Relaxed structures from a DFT study of Sn on As's site in As2Se3 (P21/c)

They can include metastable forms and reference structures, such as a clean host or a free molecule. Learned potentials proposed many of the starting structures, and made any amorphous part.

A periodic cell (As23Se36Sn, net moment 1 μB), relaxed in HSE06:
60
Lattice="0 9.9959 0 0.1042 0 12.0943 12.9675 0 0.0064" pbc="T T T"
As 3.789 6.749 0.163
As 12.412 6.743 0.163
As 8.11 6.776 0.164
Se 0.124 8.765 1.213
Se 4.419 8.795 1.197
Se 8.763 8.821 1.187
Se 6.211 2.058 1.448
Se 1.985 2.08 1.467
Se 10.54 2.083 1.484
Se 2.269 5.908 1.855
Se 6.588 5.95 1.861
Se 10.88 5.939 1.863
As 1.678 7.999 2.872
As 5.996 8.049 2.855
As 10.321 8.048 2.856
As 4.824 3.044 3.197
As 9.115 3.048 3.186
As 0.582 3.061 3.167
Se 12.934 0.94 4.099
Se 4.288 0.928 4.19
Se 8.517 0.937 4.163
Se 0.293 7.002 4.594
Se 4.632 7.039 4.589
Se 8.941 7.048 4.585
Se 10.683 3.776 4.845
Se 2.141 3.787 4.856
Se 6.389 3.802 4.869
As 11.391 1.711 5.791
As 2.747 1.731 5.889
As 7.032 1.748 5.882
As 1.675 8.198 6.202
As 6.012 8.226 6.206
As 10.342 8.212 6.201
Se 6.69 6.196 7.247
Se 2.34 6.169 7.253
Se 10.963 6.171 7.255
Se 12.787 2.876 7.351
Se 4.116 2.909 7.524
Se 8.461 2.932 7.496
Se 0.162 9.026 7.904
Se 4.489 9.034 7.908
Se 8.823 9.073 7.896
As 3.903 6.936 8.913
As 12.528 6.938 8.918
As 8.241 6.976 8.918
As 2.718 1.921 9.248
As 7.077 1.962 9.227
Sn 11.254 1.951 9.295
Se 2.132 4.03 10.214
Se 6.495 4.053 10.231
Se 10.743 4.267 10.389
Se 2.513 7.931 10.632
Se 6.838 7.963 10.634
Se 11.171 7.979 10.639
Se 8.759 1.255 10.846
Se 4.305 1.187 10.91
Se 12.996 1.095 11.03
As 0.633 3.191 11.935
As 4.941 3.242 11.919
As 9.261 3.322 12.001

A periodic cell (As23Se36Sn, charge +1), relaxed in DD-RSH-CAM:
60
Lattice="0 9.9959 0 0.1042 0 12.0943 12.9675 0 0.0064" pbc="T T T"
As 8.095 6.816 0.144
As 3.777 6.736 0.162
As 12.425 6.772 0.16
Se 0.132 8.776 1.238
Se 4.379 8.775 1.218
Se 8.749 8.848 1.18
Se 1.971 2.037 1.535
Se 6.199 2.045 1.464
Se 10.54 2.103 1.506
Se 2.249 5.883 1.845
Se 6.593 5.966 1.843
Se 10.872 5.974 1.847
As 10.314 8.071 2.849
As 1.673 7.957 2.892
As 5.97 8.039 2.866
As 0.531 3.016 3.22
As 4.8 3.053 3.192
As 9.052 3.093 3.152
Se 12.809 0.894 4.107
Se 8.473 0.953 4.077
Se 4.285 0.92 4.17
Se 0.272 6.955 4.599
Se 4.624 6.996 4.592
Se 8.942 7.05 4.575
Se 10.605 3.775 4.846
Se 2.058 3.704 4.944
Se 6.356 3.814 4.856
As 11.191 1.645 5.724
As 6.998 1.732 5.811
As 2.773 1.645 5.909
As 1.668 8.147 6.199
As 5.989 8.201 6.204
As 10.352 8.194 6.189
Se 12.649 2.777 7.304
Se 2.313 6.128 7.275
Se 6.701 6.194 7.263
Se 10.954 6.174 7.282
Se 8.44 2.938 7.399
Se 4.137 2.847 7.534
Se 8.805 9.101 7.845
Se 0.17 9.032 7.888
Se 4.459 9.008 7.899
As 3.882 6.916 8.918
As 8.232 7.032 8.922
As 12.539 6.966 8.927
As 7.169 1.913 9.148
As 2.748 1.864 9.262
Sn 11.377 2.304 9.454
Se 2.139 3.979 10.224
Se 6.593 3.959 10.217
Se 9.148 1.235 10.535
Se 10.668 4.5 10.508
Se 2.5 7.924 10.636
Se 6.818 8.013 10.63
Se 11.198 8.037 10.643
Se 4.321 1.147 10.925
Se 12.945 1.14 11.081
As 4.981 3.211 11.889
As 0.7 3.216 12.016
As 9.248 3.224 11.992

A periodic cell (As23Se36Sn, charge -1), relaxed in DD-RSH-CAM:
60
Lattice="0 9.9959 0 0.1042 0 12.0943 12.9675 0 0.0064" pbc="T T T"
As 12.4 6.73 0.153
As 3.807 6.752 0.16
As 8.129 6.763 0.163
Se 0.118 8.766 1.188
Se 4.442 8.806 1.18
Se 8.765 8.819 1.183
Se 10.526 2.046 1.477
Se 2.037 2.102 1.474
Se 6.198 2.06 1.464
Se 2.287 5.93 1.855
Se 6.606 5.963 1.871
Se 10.873 5.954 1.866
As 1.67 8.024 2.856
As 6.008 8.067 2.852
As 10.32 8.063 2.86
As 4.81 3.044 3.198
As 9.155 3.027 3.204
As 0.63 3.09 3.152
Se 12.996 0.987 4.124
Se 8.55 0.942 4.226
Se 4.252 0.952 4.217
Se 0.303 7.031 4.592
Se 4.641 7.059 4.582
Se 8.938 7.068 4.588
Se 10.742 3.803 4.824
Se 2.18 3.863 4.82
Se 6.389 3.816 4.859
As 2.706 1.818 5.9
As 7.03 1.787 5.91
As 11.509 1.804 5.869
As 1.697 8.203 6.205
As 6.023 8.232 6.213
As 10.325 8.236 6.22
Se 2.353 6.165 7.245
Se 6.668 6.179 7.233
Se 10.967 6.177 7.233
Se 12.867 2.984 7.424
Se 4.106 2.966 7.523
Se 8.419 2.971 7.531
Se 0.173 9.02 7.896
Se 4.499 9.039 7.912
Se 8.804 9.038 7.924
As 3.916 6.932 8.904
As 8.227 6.928 8.908
As 12.52 6.925 8.907
Sn 11.24 1.649 9.165
As 2.688 1.961 9.236
As 7.013 1.992 9.257
Se 2.146 4.064 10.225
Se 6.43 4.09 10.251
Se 10.802 4.056 10.328
Se 2.531 7.929 10.627
Se 6.845 7.938 10.63
Se 11.163 7.965 10.628
Se 4.284 1.21 10.896
Se 0.177 1.088 10.965
Se 8.514 1.241 10.971
As 0.643 3.157 11.926
As 4.907 3.246 11.948
As 9.272 3.299 11.964

A periodic cell (As23Se36Sn, net moment 1 μB), relaxed in DD-RSH-CAM:
60
Lattice="0 9.9959 0 0.1042 0 12.0943 12.9675 0 0.0064" pbc="T T T"
As 12.412 6.745 0.165
As 3.789 6.752 0.164
As 8.11 6.778 0.165
Se 0.123 8.767 1.214
Se 4.418 8.797 1.198
Se 8.763 8.822 1.189
Se 6.21 2.057 1.448
Se 1.984 2.079 1.467
Se 10.538 2.081 1.483
Se 2.27 5.909 1.855
Se 10.88 5.941 1.864
Se 6.588 5.951 1.861
As 1.677 7.999 2.872
As 5.994 8.049 2.855
As 10.32 8.049 2.856
As 4.826 3.044 3.197
As 9.116 3.048 3.186
As 0.583 3.061 3.166
Se 12.934 0.943 4.099
Se 4.288 0.93 4.19
Se 8.517 0.939 4.163
Se 0.294 7 4.595
Se 4.633 7.037 4.59
Se 8.942 7.046 4.586
Se 10.683 3.777 4.844
Se 2.142 3.788 4.854
Se 6.39 3.804 4.868
As 11.392 1.714 5.79
As 2.747 1.733 5.888
As 7.031 1.75 5.881
As 1.676 8.195 6.203
As 6.012 8.224 6.207
As 10.342 8.21 6.202
Se 6.69 6.194 7.248
Se 12.787 2.879 7.35
Se 2.34 6.167 7.254
Se 10.962 6.17 7.256
Se 4.115 2.91 7.524
Se 8.459 2.933 7.495
Se 0.162 9.025 7.903
Se 4.49 9.033 7.908
Se 8.824 9.071 7.895
As 3.902 6.935 8.913
As 12.527 6.937 8.919
As 8.24 6.976 8.918
As 2.72 1.92 9.248
As 7.077 1.961 9.226
Sn 11.251 1.946 9.291
Se 2.131 4.028 10.214
Se 6.495 4.051 10.231
Se 10.745 4.266 10.389
Se 2.514 7.932 10.633
Se 6.839 7.965 10.635
Se 11.172 7.98 10.639
Se 8.757 1.254 10.847
Se 4.305 1.185 10.909
Se 12.998 1.094 11.029
As 0.634 3.188 11.935
As 4.941 3.24 11.918
As 9.261 3.32 11.999
